Relaxed structures: ZrC

Superlattices of ZrC and TiC were built with (001) interfaces. Each has n planes of Zr and then n of Ti, and n was varied. Each stands free: its atoms and lattice relaxed, so the two kinds of layer share one in-plane lattice. The two pure crystals are given unstrained, in the same structure.

ZrC (Fm-3m), relaxed in WC (Quantum ESPRESSO):
{"group": "Fm-3m", "cell": {"a": 4.677}, "sites": [["C", "4b", 0, 0, 0.5], ["Zr", "4a", 0, 0, 0]]}

ZrTiC2 (P4/mmm), 1 + 1 superlattice, relaxed in PBEsol (our DFT code):
{"group": "P4/mmm", "cell": {"a": 3.189, "c": 4.49}, "sites": [["C", "1b", 0, 0, 0.5], ["C", "1c", 0.5, 0.5, 0], ["Ti", "1a", 0, 0, 0], ["Zr", "1d", 0.5, 0.5, 0.5]]}

ZrTiC2 (P4/mmm), 1 + 1 superlattice, relaxed in WC (Quantum ESPRESSO):
{"group": "P4/mmm", "cell": {"a": 3.195, "c": 4.498}, "sites": [["C", "1b", 0, 0, 0.5], ["C", "1c", 0.5, 0.5, 0], ["Ti", "1a", 0, 0, 0], ["Zr", "1d", 0.5, 0.5, 0.5]]}

ZrTiC2 (P4/mmm), 1 + 1 superlattice, relaxed in r2SCAN (our DFT code):
{"group": "P4/mmm", "cell": {"a": 3.217, "c": 4.528}, "sites": [["C", "1b", 0, 0, 0.5], ["C", "1c", 0.5, 0.5, 0], ["Ti", "1a", 0, 0, 0], ["Zr", "1d", 0.5, 0.5, 0.5]]}

ZrTiC2 (P4/nmm), 2 + 2 superlattice, relaxed in PBEsol (our DFT code):
{"group": "P4/nmm", "origin": 2, "cell": {"a": 3.194, "c": 8.954}, "sites": [["C", "2c", 0.25, 0.25, 0.3654], ["C", "2c", 0.25, 0.25, 0.885], ["Ti", "2c", 0.25, 0.25, 0.1173], ["Zr", "2c", 0.25, 0.25, 0.6327]]}

ZrTiC2 (P4/nmm), 2 + 2 superlattice, relaxed in WC (Quantum ESPRESSO):
{"group": "P4/nmm", "origin": 2, "cell": {"a": 3.2, "c": 8.969}, "sites": [["C", "2c", 0.25, 0.25, 0.3654], ["C", "2c", 0.25, 0.25, 0.885], ["Ti", "2c", 0.25, 0.25, 0.1172], ["Zr", "2c", 0.25, 0.25, 0.6328]]}
